Monoclinic Cs2KLa3S6 from first principles

Cs2KLa3S6 was built from KLaS2 (R-3m) by replacing 66.7% of the K by Cs in an ordered pattern.

How was it computed?
VASP relaxed the cell in PBEsol, with PBE PAW potentials (S, K_sv, Cs_sv, La), a 450 eV cutoff, Gaussian smearing of 0.02 eV, at least 30 steps in each loop of a response to a field. That geometry also served for the hybrid B3LYP (Quantum ESPRESSO).

Computing times, on virtual CPUs of a shared Intel Xeon server
Method | k-points | One run
PBEsol (VASP) | 4×4×4 | not given
B3LYP (Quantum ESPRESSO) | 2×2×2 | 3.1 min on 12 CPUs
One run is the wall time to compute the 12-atom cell from scratch, at fixed geometry with those k-points, plus any analysis of its bands, orbitals and charges, which differs between methods.

The formation energy's elemental references include the S8 molecule. The thermal expansion is from quasi-harmonic theory to first order, for the perfect crystal. Against 85 measured crystals, PBEsol's mean coefficient was typically 8% off in insulators and 12% in metals, mostly too low, and one time in ten a quarter off or more. The phonons were computed in supercells, with k-meshes of their own.

Where are the atoms?
Monoclinic, C2/m (No. 12), with a = 7.408 Å, b = 12.830 Å, c = 8.125 Å, β = 107.7°
S 8j (0.233, 0.1644, 0.193), 4i (0.727, 0, 0.194)
Cs 4h (0, 0.1666, 1/2)
K 2d (0, 1/2, 1/2)
La 2a (0, 0, 0), 4g (0, 0.3333, 0)

What does the calculation predict?
Band gap (eV): PBEsol gives 2.43, B3LYP gives 3.90
Formation energy (eV/atom): PBEsol gives −1.900
Volume per atom (Å³): PBEsol gives 30.66
Mean linear thermal expansion coefficient at 300 K (10⁻⁶/K): PBEsol gives 14.7

In PBEsol the gap is indirect; the valence edge is mainly S p; the conduction edge is mainly La d. mBJ in the program VASP has no result, as it failed a test of convergence.

What is known of its stability?
At 0 K, PBEsol finds no imaginary vibration at the zone centre. Its PBEsol energy of mixing from KLaS2 and CsLaS2 in the R-3m structure is +13 meV/atom.